Relaxed structures: AgSbSe

In AgSbSe, every Sb atom was replaced by P, As or Bi. Each began in the structure of AgSbSe, and the atoms and the lattice relaxed within its symmetry.

AgSbSe (Pnma), relaxed in SOGGA (VASP):
{"group": "Pnma", "cell": {"a": 12.575, "b": 4.284, "c": 6.241}, "sites": [["Ag", "4c", 0.1738, 0.25, 0.0467], ["Sb", "4c", 0.019, 0.25, 0.3506], ["Se", "4c", 0.1687, 0.75, 0.817]]}

AgPSe (Pnma), relaxed in r2SCAN (our DFT code):
{"group": "Pnma", "cell": {"a": 12.416, "b": 3.662, "c": 6.015}, "sites": [["Ag", "4c", 0.1393, 0.25, 0.096], ["P", "4c", 0.0034, 0.25, 0.3812], ["Se", "4c", 0.1607, 0.75, 0.773]]}

AgPSe (Pnma), relaxed in SOGGA (VASP):
{"group": "Pnma", "cell": {"a": 12.211, "b": 3.596, "c": 5.895}, "sites": [["Ag", "4c", 0.14, 0.25, 0.0932], ["P", "4c", 0.006, 0.25, 0.3831], ["Se", "4c", 0.1627, 0.75, 0.7735]]}

AgAsSe (Pnma), relaxed in SOGGA (VASP):
{"group": "Pnma", "cell": {"a": 12.135, "b": 4.021, "c": 6.022}, "sites": [["Ag", "4c", 0.1614, 0.25, 0.0744], ["As", "4c", 0.0152, 0.25, 0.3743], ["Se", "4c", 0.1595, 0.75, 0.8079]]}

AgBiSe (Pnma), relaxed in PBEsol (our DFT code):
{"group": "Pnma", "cell": {"a": 12.336, "b": 4.475, "c": 6.438}, "sites": [["Ag", "4c", 0.1952, 0.25, 0.023], ["Bi", "4c", 0.0291, 0.25, 0.3491], ["Se", "4c", 0.1689, 0.75, 0.8328]]}

AgBiSe (Pnma), relaxed in SOGGA (VASP):
{"group": "Pnma", "cell": {"a": 12.106, "b": 4.455, "c": 6.428}, "sites": [["Ag", "4c", 0.2005, 0.25, 0.0181], ["Bi", "4c", 0.0343, 0.25, 0.3522], ["Se", "4c", 0.1665, 0.75, 0.834]]}

AgAsSe (Pnma), held on the lattice of AgSbSe, relaxed in r2SCAN (our DFT code):
{"group": "Pnma", "cell": {"a": 12.833, "b": 4.336, "c": 6.368}, "sites": [["Ag", "4c", 0.1574, 0.25, 0.0674], ["As", "4c", 0.0097, 0.25, 0.3756], ["Se", "4c", 0.1543, 0.75, 0.8038]]}

AgAsSe (Pnma), held on the lattice of AgSbSe, relaxed in PBEsol (our DFT code):
{"group": "Pnma", "cell": {"a": 12.668, "b": 4.305, "c": 6.262}, "sites": [["Ag", "4c", 0.1608, 0.25, 0.0727], ["As", "4c", 0.0106, 0.25, 0.3738], ["Se", "4c", 0.1566, 0.75, 0.8128]]}

AgAsSe (Pnma), held on the lattice of AgSbSe, relaxed in SOGGA (VASP):
{"group": "Pnma", "cell": {"a": 12.577, "b": 4.285, "c": 6.24}, "sites": [["Ag", "4c", 0.1606, 0.25, 0.0722], ["As", "4c", 0.0112, 0.25, 0.3742], ["Se", "4c", 0.1571, 0.75, 0.8129]]}
